Relaxed structures: AlBNP

In AlBNP, one B atom in 9 was replaced by Si, Zn or Ge. All runs used one cell of 36 atoms, in which the atoms and the lattice relaxed.

Si substituting for B in AlBNP (P3m1), 1 in 9, spin-polarized, relaxed in r2SCAN (VASP):
{"group": "R3m", "cell": {"a": 9.53, "c": 16.078}, "sites": [["Al", "9b", 0.2205, 0.441, 0.7897], ["Al", "9b", 0.2213, 0.4426, 0.1296], ["Al", "9b", 0.222, 0.111, 0.7937], ["B", "3a", 0, 0, 0.5962], ["B", "3a", 0, 0, 0.9282], ["B", "18c", 0.0002, 0.3367, 0.2616], ["N", "3a", 0, 0, 0.1552], ["N", "3a", 0, 0, 0.4955], ["N", "3a", 0, 0, 0.828], ["N", "18c", 0.0005, 0.3347, 0.4954], ["P", "9b", 0.2109, 0.4219, 0.9814], ["P", "9b", 0.2218, 0.4436, 0.642], ["P", "9b", 0.2221, 0.4441, 0.3099], ["Si", "3a", 0, 0, 0.2658]]}

Si substituting for B in AlBNP (P3m1), 1 in 9, spin-polarized, relaxed in PBEsol (Quantum ESPRESSO):
{"group": "R3m", "cell": {"a": 9.52, "c": 16.09}, "sites": [["Al", "9b", 0.2206, 0.4412, 0.456], ["Al", "9b", 0.2213, 0.4426, 0.7961], ["Al", "9b", 0.2221, 0.111, 0.46], ["B", "3a", 0, 0, 0.2627], ["B", "3a", 0, 0, 0.5945], ["B", "18c", 0.0002, 0.3368, 0.9279], ["N", "3a", 0, 0, 0.1631], ["N", "3a", 0, 0, 0.4952], ["N", "3a", 0, 0, 0.8221], ["N", "18c", 0.0005, 0.3347, 0.1627], ["P", "9b", 0.21, 0.4201, 0.6483], ["P", "9b", 0.2218, 0.4436, 0.3084], ["P", "9b", 0.222, 0.444, 0.9764], ["Si", "3a", 0, 0, 0.9331]]}

Zn substituting for B in AlBNP (P3m1), 1 in 9, spin-polarized, relaxed in r2SCAN (VASP):
{"group": "R3m", "cell": {"a": 9.543, "c": 16.081}, "sites": [["Al", "9b", 0.2208, 0.4416, 0.796], ["Al", "9b", 0.2222, 0.1111, 0.7912], ["Al", "9b", 0.2222, 0.4444, 0.1281], ["B", "3a", 0, 0, 0.2623], ["B", "3a", 0, 0, 0.5953], ["B", "18c", 0.0028, 0.3338, 0.2612], ["N", "3a", 0, 0, 0.1618], ["N", "3a", 0, 0, 0.4949], ["N", "3a", 0, 0, 0.8105], ["N", "18c", 0.0002, 0.3347, 0.1624], ["P", "9b", 0.2078, 0.4155, 0.6496], ["P", "9b", 0.2209, 0.4418, 0.3085], ["P", "9b", 0.2218, 0.4437, 0.9766], ["Zn", "3a", 0, 0, 0.9335]]}

Zn substituting for B in AlBNP (P3m1), 1 in 9, spin-polarized, relaxed in PBEsol (Quantum ESPRESSO):
{"group": "R3m", "cell": {"a": 9.533, "c": 16.082}, "sites": [["Al", "9b", 0.2208, 0.4417, 0.1291], ["Al", "9b", 0.2221, 0.4442, 0.7909], ["Al", "9b", 0.2222, 0.4443, 0.461], ["B", "3a", 0, 0, 0.5954], ["B", "3a", 0, 0, 0.9284], ["B", "18c", 0.0027, 0.3336, 0.5943], ["N", "3a", 0, 0, 0.144], ["N", "3a", 0, 0, 0.4958], ["N", "3a", 0, 0, 0.829], ["N", "18c", 0.0002, 0.3347, 0.4964], ["P", "9b", 0.2074, 0.4148, 0.9829], ["P", "9b", 0.2209, 0.4418, 0.6418], ["P", "9b", 0.2218, 0.4436, 0.3098], ["Zn", "3a", 0, 0, 0.2667]]}

Ge substituting for B in AlBNP (P3m1), 1 in 9, relaxed in r2SCAN (VASP):
{"group": "R3m", "cell": {"a": 9.547, "c": 16.122}, "sites": [["Al", "9b", 0.2209, 0.4418, 0.1303], ["Al", "9b", 0.2209, 0.4418, 0.7887], ["Al", "9b", 0.2222, 0.1111, 0.7939], ["B", "3a", 0, 0, 0.5964], ["B", "3a", 0, 0, 0.9278], ["B", "18c", 0.0038, 0.3335, 0.5947], ["Ge", "3a", 0, 0, 0.27], ["N", "3a", 0, 0, 0.1493], ["N", "3a", 0, 0, 0.4958], ["N", "3a", 0, 0, 0.8277], ["N", "18c", 0.0002, 0.3351, 0.4955], ["P", "9b", 0.2069, 0.4137, 0.9832], ["P", "9b", 0.2214, 0.4427, 0.6413], ["P", "9b", 0.2218, 0.4436, 0.3098]]}

Ge substituting for B in AlBNP (P3m1), 1 in 9, relaxed in PBEsol (Quantum ESPRESSO):
{"group": "R3m", "cell": {"a": 9.541, "c": 16.123}, "sites": [["Al", "9b", 0.2209, 0.4419, 0.7886], ["Al", "9b", 0.221, 0.442, 0.1301], ["Al", "9b", 0.2222, 0.4444, 0.4601], ["B", "3a", 0, 0, 0.5962], ["B", "3a", 0, 0, 0.9274], ["B", "18c", 0.0037, 0.3333, 0.5943], ["Ge", "3a", 0, 0, 0.2708], ["N", "3a", 0, 0, 0.1502], ["N", "3a", 0, 0, 0.4965], ["N", "3a", 0, 0, 0.8282], ["N", "18c", 0.0002, 0.3351, 0.4961], ["P", "9b", 0.2059, 0.4117, 0.9832], ["P", "9b", 0.2214, 0.4428, 0.6411], ["P", "9b", 0.2218, 0.4435, 0.3096]]}
